Relaxed structures: TaWO4

The amount of Cl in TaWO4 was varied, by putting it in place of one O atom (next to 1 Ta and 2 W) in cells of 24, 12 and 6 atoms. In each cell the atoms and the lattice relaxed.

Cl substituting for O (next to 1 Ta and 2 W) in TaWO4 (Cmmm), 6.25% Cl, relaxed in PBEsol (VASP) (doubtful: the cells may differ in a second way, such as a distortion that only some of them made, so their differences needn't come from the stated change):
{"group": "Imm2", "cell": {"a": 6.888, "b": 11.502, "c": 7.19}, "sites": [["Cl", "2b", 0, 0.5, 0.2871], ["O", "2a", 0, 0, 0.3019], ["O", "2a", 0, 0, 0.7097], ["O", "2b", 0, 0.5, 0.6806], ["O", "4d", 0, 0.2393, 0.7286], ["O", "4d", 0, 0.2446, 0.2844], ["O", "8e", 0.2043, 0.3771, 0.9891], ["O", "8e", 0.2153, 0.1252, 0.0114], ["Ta", "2a", 0, 0, 0.0079], ["Ta", "2b", 0, 0.5, 0.9423], ["Ta", "4d", 0, 0.244, 0.0068], ["W", "4d", 0, 0.1313, 0.5053], ["W", "4d", 0, 0.3456, 0.509]]}

Cl substituting for O (next to 1 Ta and 2 W) in TaWO4 (Cmmm), 12.5% Cl, relaxed in PBEsol (VASP) (doubtful: the cells may differ in a second way, such as a distortion that only some of them made, so their differences needn't come from the stated change):
12
Lattice="0 0 5.7928 3.4409 -3.7027 2.8964 3.4409 3.7027 2.8964" pbc="T T T"
O 1.431 -0.033 1.498
O 3.441 -1.734 2.896
O 3.441 1.557 2.896
Ta 3.441 3.643 2.896
W 3.441 -0.094 4.096
O 1.431 -0.033 4.295
Ta 3.441 -3.314 5.793
O 3.441 -1.395 5.793
Cl 3.441 1.563 5.793
O 5.451 -0.033 7.291
W 3.441 -0.094 7.489
O 5.451 -0.033 10.088

Cl substituting for O (next to 1 Ta and 2 W) in TaWO4 (Cmmm), 25% Cl, relaxed in PBEsol (VASP):
6
Lattice="0 0 2.805 3.483 -4.0173 0 3.483 4.0173 0" pbc="T T T"
Ta 3.483 -3.749 0
O 3.483 -1.783 0
Cl 3.483 1.736 0
W 3.483 -0.26 1.403
O 1.506 0.02 1.403
O 5.46 0.02 1.403
